Computed properties of CdIn2SeTe3 (P1)

This crystal was modelled from ZnAl2SeTe3 (P1) by replacing Zn by Cd, then replacing Al by In.

Method
Structure relaxed by r2SCAN in our DFT code. Also run on that structure: G0W0@r2SCAN (VASP). Relaxed separately: PBEsol (our DFT code).

Computing times, on virtual CPUs of a shared AMD EPYC server
Method | k-points | One run
r2SCAN (our DFT code) | 4×5×4 | 2.1 min on 1 CPU
PBEsol (our DFT code) | 4×5×4 | 77 s on 1 CPU
MS0 (VASP) | 4×5×4 | not given
HSE06 (VASP) | 3×3×2 | not given
DD-r2SCANH (VASP) | 3×3×2 | not given
G0W0@r2SCAN (VASP) | 3×3×3 | not given
evGW0@r2SCAN (VASP) | 2×2×2 | not given
One run is the wall time to compute the 7-atom cell from scratch, at fixed geometry with those k-points, plus any analysis of its bands, orbitals and charges, which differs between methods. One run of DD-r2SCANH (VASP) leaves out the run for its permittivity.

The G0W0@r2SCAN gap is rough, as its basis and k-mesh aren't fully converged. Spin-orbit coupling is left out of the properties listed below, though the crystal holds Te.

Properties
Property | Method and value
Band gap (eV) | r2SCAN gives 1.30, G0W0@r2SCAN gives 1.80, PBEsol gives 0.75
Formation energy (eV/atom) | r2SCAN gives −0.561, PBEsol gives −0.370
Volume per atom (Å³) | r2SCAN gives 34.66, PBEsol gives 32.97
Mean static permittivity | r2SCAN gives 11.2
Bulk modulus (GPa) | PBEsol gives 26
Harmonic-mean electron mass (m_e) | r2SCAN gives 0.137, PBEsol gives 0.087

In r2SCAN the gap is direct; the valence edge is mainly Te p. The self-consistent evGW0@r2SCAN in the program VASP gives a band gap of 1.81 eV.

Stability
At 0 K, r2SCAN finds no imaginary vibration at the zone centre.

Structure
The crystal is triclinic (P1). Its primitive cell in extended XYZ format, in Å:
7
Lattice="-2.4925 5.7418 0.0037 -2.5993 -1.2378 5.585 7.5603 0.006 0.0021" pbc="T T T"
In 1.193 0.519 4.05
In -2.458 2.181 2.698
Cd 0.01 0 0.001
Se 0.048 1.758 2.031
Te 3.768 -0.234 3.214
Te 3.571 3.437 0.708
Te -2.383 3.825 4.977

Cd has 1 Se at 2.69 and 3 Te at 2.84 to 2.85 Å; In has 1 Se at 2.63 and 3 Te at 2.81 to 2.82 Å.